Relaxed structures: PdF2

Films of PdF2 with (001) faces were cut to different thicknesses. Each has the bulk's composition, and bare surfaces. The in-plane lattice was held at the bulk's, and all atoms relaxed.

PdF2 (P42/mnm), relaxed in r2SCAN (VASP):
{"group": "P4_2/mnm", "cell": {"a": 4.759, "c": 3.57}, "sites": [["F", "4f", 0.1976, 0.8024, 0.5], ["Pd", "2a", 0, 0, 0]]}

The (001) surface of PdF2 (P42/mnm), 3.5 Å film, relaxed in r2SCAN (VASP):
6
Lattice="4.7585 0 0 0 4.7585 0 0 0 14.7301" pbc="T T F"
F 3.741 1.018 6.528
F 1.018 3.741 6.528
Pd 2.379 2.379 6.575
Pd 0 0 8.155
F 1.362 1.362 8.202
F 3.397 3.397 8.202

The (001) surface of PdF2 (P42/mnm), 5.2 Å film, relaxed in r2SCAN (VASP):
9
Lattice="4.7585 0 0 0 4.7585 0 0 0 16.4602" pbc="T T F"
Pd 2.379 2.379 6.535
F 3.775 0.983 6.6
F 0.983 3.775 6.6
Pd 0 0 8.23
F 1.379 1.379 8.23
F 3.38 3.38 8.23
F 3.775 0.983 9.861
Pd 2.379 2.379 9.926
F 0.983 3.775 9.861

The (001) surface of PdF2 (P42/mnm), 6.9 Å film, relaxed in r2SCAN (VASP):
12
Lattice="4.7585 0 0 0 4.7585 0 0 0 18.1903" pbc="T T F"
Pd 2.379 2.379 6.513
F 3.775 0.983 6.569
F 0.983 3.775 6.569
Pd 0 0 8.182
F 1.426 1.426 8.34
F 3.333 3.333 8.34
F 3.805 0.954 9.85
F 0.954 3.805 9.85
Pd 2.379 2.379 10.008
F 1.396 1.396 11.621
F 3.363 3.363 11.621
Pd 0 0 11.677

The (001) surface of PdF2 (P42/mnm), 6.9 Å film, relaxed in PBEsol (Quantum ESPRESSO):
12
Lattice="4.8302 0 0 0 4.8302 0 0 0 18.1903" pbc="T T F"
F 3.819 1.012 6.639
Pd 2.415 2.415 6.603
F 1.012 3.819 6.639
Pd 0 0 8.199
F 1.441 1.441 8.368
F 3.389 3.389 8.368
F 3.856 0.974 9.823
F 0.974 3.856 9.823
Pd 2.415 2.415 9.992
Pd 0 0 11.587
F 1.403 1.403 11.551
F 3.427 3.427 11.551

The (001) surface of PdF2 (P42/mnm), 8.7 Å film, relaxed in r2SCAN (VASP):
15
Lattice="4.7585 0 0 0 4.7585 0 0 0 19.9204" pbc="T T F"
F 3.773 0.986 6.534
Pd 2.379 2.379 6.473
F 0.986 3.773 6.534
Pd 0 0 8.168
F 1.41 1.41 8.275
F 3.348 3.348 8.275
F 3.837 0.922 9.96
Pd 2.379 2.379 9.96
F 0.922 3.837 9.96
F 1.41 1.41 11.646
F 3.348 3.348 11.646
Pd 0 0 11.753
F 3.773 0.986 13.386
Pd 2.379 2.379 13.448
F 0.986 3.773 13.386

The (001) surface of PdF2 (P42/mnm), 8.7 Å film, relaxed in PBEsol (Quantum ESPRESSO):
15
Lattice="4.8302 0 0 0 4.8302 0 0 0 19.9204" pbc="T T F"
F 3.818 1.012 6.645
Pd 2.415 2.415 6.591
F 1.012 3.818 6.645
Pd 0 0 8.216
F 1.426 1.426 8.335
F 3.405 3.405 8.335
F 3.899 0.932 9.96
Pd 2.415 2.415 9.96
F 0.932 3.899 9.96
F 1.426 1.426 11.586
F 3.405 3.405 11.586
Pd 0 0 11.704
F 3.818 1.012 13.275
Pd 2.415 2.415 13.329
F 1.012 3.818 13.275
